Orthorhombic TaTiWC3 from first principles

TaTiWC3 was built from TaNbWC3 (Imm2; itself made from TaC by substitution) by replacing Nb by Ti.

Method
PBE: plane-wave DFT (VASP), gave the structure
MACE-MPA-0: machine-learned potential, relaxed for itself

Computing times, on virtual CPUs of a shared server
Method | k-points | One run
PBE (VASP) | 11×11×11 | 2.1 min on 1 CPU
MACE-MPA-0 | n/a | under 1 s on 1 CPU
One run is the wall time to compute the 6-atom cell from scratch, at fixed geometry with those k-points, plus any analysis of its bands, orbitals and charges, which differs between methods.

The formation energy's elemental references include diamond-cubic C. The plasma energy is the unscreened one, from the bands' slopes on the Fermi surface, which was sampled on a fine grid of its own, and not on the k-mesh. It is not the plasmon's energy, which is shifted by transitions between bands. Among metals that have been measured, Drude fits to optical data mostly come within 10% of such values for simple and noble metals. They are up to about 40% lower for transition metals and their compounds, and lower still for strongly correlated ones. The mean over directions is a root mean square. Spin-orbit coupling can matter with Ta and W: in tests on metals with 5d elements, it lowered the plasma energy by 5% typically and 17% at most. The product ρλ of resistivity and mean free path follows from the Fermi surface alone, which was sampled on a fine grid of its own, and not on the k-mesh. It assumes one mean free path λ for all electrons, and gives neither ρ nor λ by itself. The smaller it is, the less resistivity a thin film's or wire's surfaces add. As a guide to real films it is rough: among metals that have been measured, fits to resistivity against thickness match it for some, and are larger for most, at times tenfold. The mean over directions is a harmonic one. Spin-orbit coupling can matter with Ta and W: in tests on W and Pt, it raised ρλ by 10 to 25%.

Properties
Property | PBE | MACE-MPA-0
Formation energy (eV/atom) | −0.530 | −0.552
Volume per atom (Å³) | 10.60 | 10.56
Drude plasma energy (mean over directions), in eV | 6.46 | n/a
Resistivity times mean free path, ρλ (mean over directions), in 10⁻¹⁶ Ω m² | 8.27 | n/a

It has no band gap in PBE, and the states at the Fermi level are mainly W d and Ti d.

Stability
At 0 K, MACE-MPA-0 finds no imaginary vibration in a supercell of 48 atoms.

Structure
data_TaTiWC3
_symmetry_space_group_name_H-M 'Imm2'
_symmetry_Int_Tables_number 44
_cell_length_a 3.108
_cell_length_b 4.387
_cell_length_c 9.33
_cell_angle_alpha 90
_cell_angle_beta 90
_cell_angle_gamma 90
loop_
_atom_site_label
_atom_site_fract_x
_atom_site_fract_y
_atom_site_fract_z
C1 0 0.5 0.0032
C2 0.5 0 0.1655
C3 0 0.5 0.331
Ti1 0 0 0.6663
Ta1 0 0 0.3326
W1 0 0 0.0015